SnGeS2 (Pmn21)

The starting structure is that of SnSe (Pnma), with half of the Sn replaced by Ge and Se replaced by S in one ordered arrangement.

How was it computed?
Structure relaxed by rVV10 in our DFT code. Also run on that structure: the hybrid PBEsol0 (PySCF) and all-electron LDA (VWN) (FLEUR). Relaxed separately: LDA (VASP).

Computing times, on virtual CPUs of a shared Intel Xeon (Granite Rapids) server
Method | k-points | One run
rVV10 (our DFT code) | 6×2×5 | 65 s on 1 CPU
LDA (VASP) | 6×2×5 | not given
LDA (VWN) (FLEUR) | 6×2×5 | not given
TPSS (VASP) | 6×2×5 | not given
PBEsol0 (PySCF) | 4×1×3 | not given
One run is the wall time to compute the 8-atom cell from scratch, at fixed geometry with those k-points, plus any analysis of its bands, orbitals and charges, which differs between methods.

The PBEsol0 k-mesh misses a band edge, which was reached by a step of 0.51 eV along the rVV10 bands. The formation energy's elemental references include the S8 molecule. In rVV10, the conduction edge lies off the points of symmetry and was only roughly located, which at times puts the electron mass 10% or more off. In rVV10, the valence edge lies off the points of symmetry and was only roughly located, which at times puts the hole mass 10% or more off. The geometry comes from the rVV10 functional, which tends to make lattice constants too large, by up to about 3%.

Where are the atoms?
The crystal is orthorhombic (Pmn21). Its primitive cell in extended XYZ format, in Å:
8
Lattice="3.8958 0 0 0 11.1103 0 0 0 4.4459" pbc="T T T"
S 0 6.62 2.233
S 0 1.147 4.331
S 1.948 4.49 0.01
S 1.948 9.963 2.108
Ge 0 4.226 2.868
Ge 1.948 6.884 0.645
Sn 1.948 1.512 1.683
Sn 0 9.598 3.906

Sn has 3 S at 2.68 to 2.69 Å; Ge has 3 S at 2.48 to 2.53 Å.

What is known of its stability?
The polar vibrations of monochalcogenides of Ge, Sn or Pb are sensitive to the pseudopotential, the basis and, with a narrow gap or none, the k-mesh. Under one functional, two programs can differ on them by tens of cm⁻¹, and even on whether the cell is stable, so a difference between methods needn't come from the functional. At 0 K, rVV10 finds no imaginary vibration at the zone centre.

What does the calculation predict?
Property | rVV10 | PBEsol0 | LDA | LDA (VWN)
Band gap (eV) | 0.90 | 2.04 | 0.48 | 0.81
Formation energy (eV/atom) | −0.519 | n/a | n/a | n/a
Volume per atom (Å³) | 24.05 | n/a | 20.98 | n/a
Bulk modulus (GPa) | 31 | n/a | 46 | n/a
Harmonic-mean electron mass (m_e) | 0.351 | n/a | 0.196 | 0.351
Harmonic-mean hole mass (m_e) | 0.38 | n/a | n/a | 0.36

In rVV10 the gap is indirect; the valence edge is mainly S p and Sn s.